Computed properties of PdPtTeSeS2 (P1)

This crystal was built from Pd2TeSeS2 (P21; itself made from PdSeS by substitution) by making a 1 + 1 superlattice of Pd and Pt (010) planes (on the ordered crystal's own axes).

Method
Structure relaxed by PBEsol in our DFT code. Also run on that structure: the hybrid HSE03 (VASP) and r2SCAN (VASP).

Computing times, on virtual CPUs of a shared Intel Xeon (Granite Rapids) server
Method | k-points | One run
PBEsol (our DFT code) | 5×5×4 | 3.9 min on 2 CPUs
r2SCAN (VASP) | 5×5×4 | not given
HSE03 (VASP) | 3×3×2 | not given
One run is the wall time to compute the 12-atom cell from scratch, at fixed geometry with those k-points, plus any analysis of its bands, orbitals and charges, which differs between methods.

The cell's proportions changed by 22% as it relaxed. The HSE03 k-mesh misses a band edge, which was reached by a step of 0.21 eV along the PBEsol bands. Spin-orbit coupling is left out of the properties listed below, though the crystal holds Pt and Te. The formation energy's elemental references include the S8 molecule. In PBEsol, the conduction edge lies off the points of symmetry and was only roughly located, which at times puts the electron mass 10% or more off.

Structure
Triclinic, P1 (No. 1), with a = 5.649 Å, b = 5.804 Å, c = 8.071 Å, α = 81.5°, β = 83.3°, γ = 89.7°
S (0.723, 0.199, 0.914), (0.198, 0.424, 0.075), (0.783, 0.549, 0.566), (0.305, 0.836, 0.408)
Se (0.447, 0.697, 0.913), (0.579, 0.340, 0.404)
Pt (0.674, 0.931, 0.489), (0.174, 0.454, 0.492)
Pd (0.823, 0.545, 0.006), (0.333, 0.070, 0.001)
Te (0.910, 0.922, 0.117), (0.052, 0.034, 0.616)

Properties
Property | Method and value
Band gap (eV) | PBEsol gives 0.70, HSE03 gives 1.27, r2SCAN gives 0.88
Formation energy (eV/atom) | PBEsol gives −0.293
Volume per atom (Å³) | PBEsol gives 21.66
Harmonic-mean electron mass (m_e) | PBEsol gives 0.603
Harmonic-mean hole mass (m_e) | PBEsol gives 1.15

In PBEsol the gap is indirect. The machine-learned potential PET-OMat-S has no result, as it relaxes the crystal to another structure.